Relaxed structures: Ru2B3

In Ru2B3, one Ru atom in 16 was replaced by Na, Ge or Nb. All runs used one cell of 40 atoms, in which the atoms and the lattice relaxed.

Na substituting for Ru in Ru2B3 (P63/mmc), 1 in 16, relaxed in r2SCAN:
{"group": "P3m1", "cell": {"a": 5.82, "c": 12.888}, "sites": [["B", "1a", 0, 0, 0.0315], ["B", "1a", 0, 0, 0.2481], ["B", "1a", 0, 0, 0.4667], ["B", "1c", "2/3", "1/3", 0.5317], ["B", "1c", "2/3", "1/3", 0.7442], ["B", "1c", "2/3", "1/3", 0.9727], ["B", "3d", 0.0004, 0.5002, 0.0311], ["B", "3d", 0.0013, 0.5007, 0.2494], ["B", "3d", 0.1661, 0.3322, 0.9702], ["B", "3d", 0.1697, 0.3395, 0.5235], ["B", "3d", 0.1768, 0.3537, 0.7588], ["B", "3d", 0.501, 0.0019, 0.4683], ["Na", "1a", 0, 0, 0.6484], ["Ru", "1a", 0, 0, 0.8623], ["Ru", "1c", "2/3", "1/3", 0.1408], ["Ru", "1c", "2/3", "1/3", 0.3594], ["Ru", "3d", 0.1664, 0.3327, 0.3575], ["Ru", "3d", 0.1666, 0.3333, 0.1396], ["Ru", "3d", 0.5002, 0.0004, 0.6383], ["Ru", "3d", 0.5012, 0.0024, 0.8615]]}

Na substituting for Ru in Ru2B3 (P63/mmc), 1 in 16, relaxed in PBEsol:
{"group": "P3m1", "cell": {"a": 5.785, "c": 12.864}, "sites": [["B", "1a", 0, 0, 0.0315], ["B", "1a", 0, 0, 0.2484], ["B", "1a", 0, 0, 0.4666], ["B", "1c", "2/3", "1/3", 0.5318], ["B", "1c", "2/3", "1/3", 0.7451], ["B", "1c", "2/3", "1/3", 0.9723], ["B", "3d", 0.0004, 0.5002, 0.0312], ["B", "3d", 0.0013, 0.5006, 0.2493], ["B", "3d", 0.1661, 0.3322, 0.9701], ["B", "3d", 0.1693, 0.3387, 0.5241], ["B", "3d", 0.1764, 0.3528, 0.7579], ["B", "3d", 0.5009, 0.0018, 0.4683], ["Na", "1a", 0, 0, 0.6481], ["Ru", "1a", 0, 0, 0.862], ["Ru", "1c", "2/3", "1/3", 0.1408], ["Ru", "1c", "2/3", "1/3", 0.3593], ["Ru", "3d", 0.1665, 0.333, 0.3575], ["Ru", "3d", 0.1666, 0.3332, 0.1397], ["Ru", "3d", 0.5001, 0.0002, 0.6386], ["Ru", "3d", 0.5012, 0.0024, 0.8614]]}

Na substituting for Ru in Ru2B3 (P63/mmc), 1 in 16, relaxed in r2SCAN+D3(BJ):
{"group": "P3m1", "cell": {"a": 5.795, "c": 12.861}, "sites": [["B", "1a", 0, 0, 0.0313], ["B", "1a", 0, 0, 0.2482], ["B", "1a", 0, 0, 0.4671], ["B", "1c", "2/3", "1/3", 0.5317], ["B", "1c", "2/3", "1/3", 0.7445], ["B", "1c", "2/3", "1/3", 0.9726], ["B", "3d", 0.0004, 0.5002, 0.031], ["B", "3d", 0.0014, 0.5007, 0.2494], ["B", "3d", 0.1661, 0.3322, 0.9702], ["B", "3d", 0.1695, 0.3389, 0.5236], ["B", "3d", 0.1765, 0.353, 0.7585], ["B", "3d", 0.5009, 0.0018, 0.4684], ["Na", "1a", 0, 0, 0.6483], ["Ru", "1a", 0, 0, 0.862], ["Ru", "1c", "2/3", "1/3", 0.1408], ["Ru", "1c", "2/3", "1/3", 0.3594], ["Ru", "3d", 0.1664, 0.3328, 0.3575], ["Ru", "3d", 0.1666, 0.3333, 0.1396], ["Ru", "3d", 0.5002, 0.0004, 0.6385], ["Ru", "3d", 0.5012, 0.0023, 0.8614]]}

Na substituting for Ru in Ru2B3 (P63/mmc), 1 in 16, relaxed in HSE06:
{"group": "P3m1", "cell": {"a": 5.785, "c": 12.82}, "sites": [["B", "1a", 0, 0, 0.0329], ["B", "1a", 0, 0, 0.2476], ["B", "1a", 0, 0, 0.4643], ["B", "1c", "2/3", "1/3", 0.5326], ["B", "1c", "2/3", "1/3", 0.744], ["B", "1c", "2/3", "1/3", 0.972], ["B", "3d", 0.0005, 0.5003, 0.0323], ["B", "3d", 0.0008, 0.5004, 0.2494], ["B", "3d", 0.1662, 0.3323, 0.9695], ["B", "3d", 0.1699, 0.3398, 0.5241], ["B", "3d", 0.1766, 0.3532, 0.759], ["B", "3d", 0.5012, 0.0025, 0.4669], ["Na", "1a", 0, 0, 0.6485], ["Ru", "1a", 0, 0, 0.863], ["Ru", "1c", "2/3", "1/3", 0.1407], ["Ru", "1c", "2/3", "1/3", 0.3594], ["Ru", "3d", 0.1663, 0.3327, 0.3577], ["Ru", "3d", 0.1668, 0.3335, 0.1396], ["Ru", "3d", 0.5004, 0.0008, 0.6381], ["Ru", "3d", 0.5013, 0.0025, 0.8617]]}

Ge substituting for Ru in Ru2B3 (P63/mmc), 1 in 16, relaxed in r2SCAN:
{"group": "P3m1", "cell": {"a": 5.832, "c": 12.79}, "sites": [["B", "1a", 0, 0, 0.0272], ["B", "1a", 0, 0, 0.2526], ["B", "1a", 0, 0, 0.4803], ["B", "1c", "2/3", "1/3", 0.5303], ["B", "1c", "2/3", "1/3", 0.7503], ["B", "1c", "2/3", "1/3", 0.9703], ["B", "3d", 0.0001, 0.5, 0.4693], ["B", "3d", 0.004, 0.502, 0.2492], ["B", "3d", 0.1664, 0.3329, 0.9688], ["B", "3d", 0.1684, 0.3369, 0.5266], ["B", "3d", 0.1759, 0.3517, 0.7544], ["B", "3d", 0.5004, 0.0007, 0.0306], ["Ge", "1a", 0, 0, 0.6453], ["Ru", "1a", 0, 0, 0.8553], ["Ru", "1c", "2/3", "1/3", 0.1401], ["Ru", "1c", "2/3", "1/3", 0.3597], ["Ru", "3d", 0.1657, 0.3314, 0.1387], ["Ru", "3d", 0.1678, 0.3357, 0.3587], ["Ru", "3d", 0.5003, 0.0007, 0.86], ["Ru", "3d", 0.5013, 0.0025, 0.6399]]}

Ge substituting for Ru in Ru2B3 (P63/mmc), 1 in 16, relaxed in PBEsol:
{"group": "P3m1", "cell": {"a": 5.799, "c": 12.769}, "sites": [["B", "1a", 0, 0, 0.0279], ["B", "1a", 0, 0, 0.252], ["B", "1a", 0, 0, 0.4782], ["B", "1c", "2/3", "1/3", 0.5306], ["B", "1c", "2/3", "1/3", 0.7502], ["B", "1c", "2/3", "1/3", 0.9702], ["B", "3d", 0.0035, 0.5018, 0.2492], ["B", "3d", 0.1664, 0.3328, 0.9688], ["B", "3d", 0.169, 0.3379, 0.5268], ["B", "3d", 0.1756, 0.3511, 0.7542], ["B", "3d", 0.5003, 0.0005, 0.4691], ["B", "3d", 0.5003, 0.0006, 0.0308], ["Ge", "1a", 0, 0, 0.6452], ["Ru", "1a", 0, 0, 0.856], ["Ru", "1c", "2/3", "1/3", 0.1403], ["Ru", "1c", "2/3", "1/3", 0.3596], ["Ru", "3d", 0.1657, 0.3315, 0.139], ["Ru", "3d", 0.1677, 0.3354, 0.3588], ["Ru", "3d", 0.5004, 0.0008, 0.86], ["Ru", "3d", 0.501, 0.002, 0.6399]]}

Ge substituting for Ru in Ru2B3 (P63/mmc), 1 in 16, relaxed in r2SCAN+D3(BJ):
{"group": "P3m1", "cell": {"a": 5.807, "c": 12.764}, "sites": [["B", "1a", 0, 0, 0.0272], ["B", "1a", 0, 0, 0.2524], ["B", "1a", 0, 0, 0.4803], ["B", "1c", "2/3", "1/3", 0.5303], ["B", "1c", "2/3", "1/3", 0.7504], ["B", "1c", "2/3", "1/3", 0.9703], ["B", "3d", 0.0002, 0.5001, 0.4694], ["B", "3d", 0.0039, 0.502, 0.2492], ["B", "3d", 0.1664, 0.3328, 0.9688], ["B", "3d", 0.1683, 0.3366, 0.5266], ["B", "3d", 0.1755, 0.351, 0.7543], ["B", "3d", 0.5003, 0.0007, 0.0305], ["Ge", "1a", 0, 0, 0.6451], ["Ru", "1a", 0, 0, 0.8553], ["Ru", "1c", "2/3", "1/3", 0.1401], ["Ru", "1c", "2/3", "1/3", 0.3597], ["Ru", "3d", 0.1657, 0.3314, 0.1388], ["Ru", "3d", 0.1678, 0.3355, 0.3587], ["Ru", "3d", 0.5003, 0.0007, 0.86], ["Ru", "3d", 0.5013, 0.0025, 0.6399]]}

Ge substituting for Ru in Ru2B3 (P63/mmc), 1 in 16, relaxed in HSE06:
{"group": "P3m1", "cell": {"a": 5.798, "c": 12.72}, "sites": [["B", "1a", 0, 0, 0.0279], ["B", "1a", 0, 0, 0.2526], ["B", "1a", 0, 0, 0.4792], ["B", "1c", "2/3", "1/3", 0.531], ["B", "1c", "2/3", "1/3", 0.7504], ["B", "1c", "2/3", "1/3", 0.9696], ["B", "3d", 0.0003, 0.5002, 0.468], ["B", "3d", 0.0045, 0.5022, 0.2491], ["B", "3d", 0.1662, 0.3324, 0.9676], ["B", "3d", 0.1688, 0.3377, 0.5273], ["B", "3d", 0.1775, 0.355, 0.7556], ["B", "3d", 0.5005, 0.001, 0.0316], ["Ge", "1a", 0, 0, 0.6457], ["Ru", "1a", 0, 0, 0.8545], ["Ru", "1c", "2/3", "1/3", 0.14], ["Ru", "1c", "2/3", "1/3", 0.3597], ["Ru", "3d", 0.1658, 0.3316, 0.1386], ["Ru", "3d", 0.1675, 0.3349, 0.3589], ["Ru", "3d", 0.5004, 0.0008, 0.8603], ["Ru", "3d", 0.5015, 0.0031, 0.6396]]}

Nb substituting for Ru in Ru2B3 (P63/mmc), 1 in 16, relaxed in r2SCAN:
{"group": "P3m1", "cell": {"a": 5.811, "c": 12.92}, "sites": [["B", "1a", 0, 0, 0.0314], ["B", "1a", 0, 0, 0.25], ["B", "1a", 0, 0, 0.4718], ["B", "1c", "2/3", "1/3", 0.529], ["B", "1c", "2/3", "1/3", 0.7503], ["B", "1c", "2/3", "1/3", 0.9716], ["B", "3d", 0.0002, 0.5001, 0.031], ["B", "3d", 0.0013, 0.5006, 0.2487], ["B", "3d", 0.003, 0.5015, 0.4681], ["B", "3d", 0.1655, 0.331, 0.5246], ["B", "3d", 0.1659, 0.3318, 0.9707], ["B", "3d", 0.1727, 0.3453, 0.7571], ["Nb", "1a", 0, 0, 0.6416], ["Ru", "1a", 0, 0, 0.8628], ["Ru", "1c", "2/3", "1/3", 0.1404], ["Ru", "1c", "2/3", "1/3", 0.3597], ["Ru", "3d", 0.1664, 0.3328, 0.1394], ["Ru", "3d", 0.1676, 0.3352, 0.3566], ["Ru", "3d", 0.5, 0.0001, 0.8619], ["Ru", "3d", 0.5011, 0.0022, 0.639]]}

Nb substituting for Ru in Ru2B3 (P63/mmc), 1 in 16, relaxed in PBEsol:
{"group": "P3m1", "cell": {"a": 5.777, "c": 12.894}, "sites": [["B", "1a", 0, 0, 0.0315], ["B", "1a", 0, 0, 0.25], ["B", "1a", 0, 0, 0.4717], ["B", "1c", "2/3", "1/3", 0.5293], ["B", "1c", "2/3", "1/3", 0.7503], ["B", "1c", "2/3", "1/3", 0.9713], ["B", "3d", 0.0003, 0.5001, 0.0311], ["B", "3d", 0.0012, 0.5006, 0.2488], ["B", "3d", 0.0028, 0.5014, 0.4681], ["B", "3d", 0.1657, 0.3313, 0.5251], ["B", "3d", 0.1659, 0.3318, 0.9706], ["B", "3d", 0.1725, 0.3449, 0.7563], ["Nb", "1a", 0, 0, 0.6418], ["Ru", "1a", 0, 0, 0.8627], ["Ru", "1c", "2/3", "1/3", 0.1404], ["Ru", "1c", "2/3", "1/3", 0.3596], ["Ru", "3d", 0.1664, 0.3328, 0.1395], ["Ru", "3d", 0.1675, 0.335, 0.3567], ["Ru", "3d", 0.5001, 0.0002, 0.8618], ["Ru", "3d", 0.5007, 0.0014, 0.639]]}

Nb substituting for Ru in Ru2B3 (P63/mmc), 1 in 16, relaxed in r2SCAN+D3(BJ):
{"group": "P3m1", "cell": {"a": 5.788, "c": 12.89}, "sites": [["B", "1a", 0, 0, 0.0313], ["B", "1a", 0, 0, 0.25], ["B", "1a", 0, 0, 0.4718], ["B", "1c", "2/3", "1/3", 0.5291], ["B", "1c", "2/3", "1/3", 0.7503], ["B", "1c", "2/3", "1/3", 0.9716], ["B", "3d", 0.0002, 0.5001, 0.031], ["B", "3d", 0.0012, 0.5006, 0.2487], ["B", "3d", 0.0029, 0.5015, 0.4682], ["B", "3d", 0.1656, 0.3311, 0.5247], ["B", "3d", 0.1659, 0.3318, 0.9707], ["B", "3d", 0.1726, 0.3452, 0.7569], ["Nb", "1a", 0, 0, 0.6417], ["Ru", "1a", 0, 0, 0.8628], ["Ru", "1c", "2/3", "1/3", 0.1404], ["Ru", "1c", "2/3", "1/3", 0.3596], ["Ru", "3d", 0.1664, 0.3328, 0.1394], ["Ru", "3d", 0.1675, 0.3351, 0.3566], ["Ru", "3d", 0.5, 0.0001, 0.8618], ["Ru", "3d", 0.501, 0.0019, 0.6391]]}

Nb substituting for Ru in Ru2B3 (P63/mmc), 1 in 16, relaxed in HSE06:
{"group": "P3m1", "cell": {"a": 5.774, "c": 12.859}, "sites": [["B", "1a", 0, 0, 0.0323], ["B", "1a", 0, 0, 0.2497], ["B", "1a", 0, 0, 0.4704], ["B", "1c", "2/3", "1/3", 0.5296], ["B", "1c", "2/3", "1/3", 0.751], ["B", "1c", "2/3", "1/3", 0.9709], ["B", "3d", 0.0002, 0.5001, 0.0322], ["B", "3d", 0.0013, 0.5007, 0.2486], ["B", "3d", 0.0032, 0.5016, 0.4665], ["B", "3d", 0.1659, 0.3317, 0.5249], ["B", "3d", 0.1659, 0.3318, 0.97], ["B", "3d", 0.173, 0.3459, 0.7582], ["Nb", "1a", 0, 0, 0.6407], ["Ru", "1a", 0, 0, 0.8628], ["Ru", "1c", "2/3", "1/3", 0.1403], ["Ru", "1c", "2/3", "1/3", 0.3597], ["Ru", "3d", 0.1664, 0.3329, 0.1392], ["Ru", "3d", 0.1675, 0.335, 0.3566], ["Ru", "3d", 0.5, 0.0001, 0.8622], ["Ru", "3d", 0.5018, 0.0037, 0.639]]}
